Magnetic moments of KCdNiF6 (Imma)

The starting structure is that of CsZnNiF6 (Imma), with Cs replaced by K, and Zn replaced by Cd.

VASP relaxed the atoms and the lattice in PBE+U, with PBE PAW potentials (F, K_sv, Ni_pv, Cd), a 520 eV cutoff, Gaussian smearing of 0.05 eV, U = 6.2 eV on Ni d and 4×4×4 k-points along the computed cell's own vectors. r2SCAN was run once at that geometry, with no U, from the same starting spins. The spins are collinear and spin–orbit coupling is left out, so no moment has an orbital part. An atom's moment is the part within a sphere round it, so the atoms' moments needn't add up to the cell's. In a test, such moments on V to Ni lay typically 0.2 to 0.4 μB from measured ordered moments. In a test, a search of spin orders like the one below ended with antiparallel spins for three in four known antiferromagnets, and with parallel ones for seven in eight ferromagnets.

Computing times, on virtual CPUs of a shared Intel Xeon server
Method | k-points | Work | Runs | Total CPU time
PBE+U (VASP) | 4×4×4 | 1 cell of 18 atoms, relaxed | 13 | 9.8 h
r2SCAN (VASP) | 4×4×4 | 1 cell of 18 atoms, fixed geometry | 1 | 96 min
A total includes any relaxation, mostly from another method's geometry, and further runs for band edges, spin states, other properties or references, whose cells and meshes can differ.

The atoms moved far, or the cell changed much in shape, as it relaxed. So its bonds may not be those of the starting structure. The PBE+U formation energy is against the pure elements, each relaxed by the same method but with no U on Ni. It includes the fitted corrections of Wang et al. (2021) that the Materials Project uses: −0.462 eV for each F and −2.541 eV for each Ni. In a test on known compounds, such values lay typically 0.05 eV per atom from measured enthalpies, and over 0.18 in one case of ten. It doesn't show whether the crystal is stable against other compounds.

Net spin moment of the 18-atom cell: PBE+U gives 0.00 μB, r2SCAN gives 0.00 μB
Formation energy: PBE+U gives −2.411 eV/atom
Volume: PBE+U gives 14.77 Å³ per atom

In PBE+U the state given has antiparallel spins that cancel, and a gap at the computed k-points. Its spins started with sizes of 1 μB on Ni. The crystal was first relaxed from a start with parallel spins, and one other pattern of signs was then tried at that geometry. That lay 14 meV per atom of Ni below the first state, so it was relaxed in its turn and is the one given. The first had parallel spins, with a net moment of 2.00 μB for this cell. An order that wasn't tried may lie lower. The same was done from high starting moments on Ni, which ended 10 meV per atom higher, with up to 2.3 μB on Ni. The relaxation kept the symmetry of the atoms and their starting spins. Any distortions of under 0.02 Å were then averaged out.

The crystal is orthorhombic (Imma). Its 18-atom cell in POSCAR format:
KCdNiF6
1.0
-3.6087 3.7614 4.8974
3.6087 -3.7614 4.8974
3.6087 3.7614 -4.8974
F K Ni Cd
12 2 2 2
Direct
0.6757 0.9257 0.75
0.3754 0.6254 0.75
0.9089 0.6915 0.8586
0.3329 0.0504 0.6414
0.9089 0.0504 0.2174
0.3329 0.6915 0.2826
0.3243 0.0743 0.25
0.6246 0.3746 0.25
0.0911 0.3085 0.1414
0.6671 0.9496 0.3586
0.0911 0.9496 0.7826
0.6671 0.3085 0.7174
0.9045 0.6545 0.25
0.0955 0.3455 0.75
0.5 0 0.5
0 0 0
0.5 0 0
0.5 0.5 0.5

Spin moments in μB, in the same order of atoms:
PBE+U: 0.00 0.00 0.04 −0.04 0.04 −0.04 0.00 0.00 0.04 −0.04 0.04 −0.04 0.00 0.00 1.06 −1.06 0.00 0.00
r2SCAN: 0.00 0.00 0.02 −0.02 0.02 −0.02 0.00 0.00 0.02 −0.02 0.02 −0.02 0.00 0.00 0.91 −0.91 0.00 0.00